Relaxed structures: LaInO3

In LaInO3, every La atom was replaced by Al, Sc or Y. Each began in the structure of LaInO3, and the atoms and the lattice relaxed within its symmetry.

LaInO3 (P63/mmc), relaxed in r2SCAN+rVV10:
{"group": "P6_3/mmc", "cell": {"a": 3.827, "c": 12.273}, "sites": [["In", "2c", "1/3", "2/3", 0.25], ["La", "2a", 0, 0, 0], ["O", "2b", 0, 0, 0.25], ["O", "4f", "1/3", "2/3", 0.0816]]}

AlInO3 (P63/mmc), unstable to distortion according to a learned potential, relaxed in HSE06:
{"group": "P6_3/mmc", "cell": {"a": 3.335, "c": 12.232}, "sites": [["Al", "2a", 0, 0, 0], ["In", "2c", "1/3", "2/3", 0.25], ["O", "2b", 0, 0, 0.25], ["O", "4f", "1/3", "2/3", 0.07]]}

AlInO3 (P63/mmc), unstable to distortion according to a learned potential, relaxed in PBEsol:
{"group": "P6_3/mmc", "cell": {"a": 3.353, "c": 12.179}, "sites": [["Al", "2a", 0, 0, 0], ["In", "2c", "1/3", "2/3", 0.25], ["O", "2b", 0, 0, 0.25], ["O", "4f", "1/3", "2/3", 0.0695]]}

AlInO3 (P63/mmc), unstable to distortion according to a learned potential, relaxed in r2SCAN:
{"group": "P6_3/mmc", "cell": {"a": 3.343, "c": 12.238}, "sites": [["Al", "2a", 0, 0, 0], ["In", "2c", "1/3", "2/3", 0.25], ["O", "2b", 0, 0, 0.25], ["O", "4f", "1/3", "2/3", 0.0699]]}

ScInO3 (P63/mmc), unstable to distortion according to a learned potential, relaxed in HSE06:
{"group": "P6_3/mmc", "cell": {"a": 3.474, "c": 12.311}, "sites": [["In", "2c", "1/3", "2/3", 0.25], ["O", "2b", 0, 0, 0.25], ["O", "4f", "1/3", "2/3", 0.0751], ["Sc", "2a", 0, 0, 0]]}

YInO3 (P63/mmc), unstable to distortion according to a learned potential, relaxed in HSE06:
{"group": "P6_3/mmc", "cell": {"a": 3.628, "c": 12.346}, "sites": [["In", "2c", "1/3", "2/3", 0.25], ["O", "2b", 0, 0, 0.25], ["O", "4f", "1/3", "2/3", 0.0791], ["Y", "2a", 0, 0, 0]]}

YInO3 (P63/mmc), unstable to distortion according to a learned potential, relaxed in r2SCAN+rVV10:
{"group": "P6_3/mmc", "cell": {"a": 3.631, "c": 12.281}, "sites": [["In", "2c", "1/3", "2/3", 0.25], ["O", "2b", 0, 0, 0.25], ["O", "4f", "1/3", "2/3", 0.0788], ["Y", "2a", 0, 0, 0]]}

YInO3 (P63/mmc), held on the lattice of LaInO3, relaxed in HSE06:
{"group": "P6_3/mmc", "cell": {"a": 3.825, "c": 12.317}, "sites": [["In", "2c", "1/3", "2/3", 0.25], ["O", "2b", 0, 0, 0.25], ["O", "4f", "1/3", "2/3", 0.0775], ["Y", "2a", 0, 0, 0]]}

YInO3 (P63/mmc), held on the lattice of LaInO3, relaxed in PBEsol:
{"group": "P6_3/mmc", "cell": {"a": 3.823, "c": 12.219}, "sites": [["In", "2c", "1/3", "2/3", 0.25], ["O", "2b", 0, 0, 0.25], ["O", "4f", "1/3", "2/3", 0.0761], ["Y", "2a", 0, 0, 0]]}

YInO3 (P63/mmc), held on the lattice of LaInO3, relaxed in r2SCAN:
{"group": "P6_3/mmc", "cell": {"a": 3.837, "c": 12.318}, "sites": [["In", "2c", "1/3", "2/3", 0.25], ["O", "2b", 0, 0, 0.25], ["O", "4f", "1/3", "2/3", 0.0772], ["Y", "2a", 0, 0, 0]]}
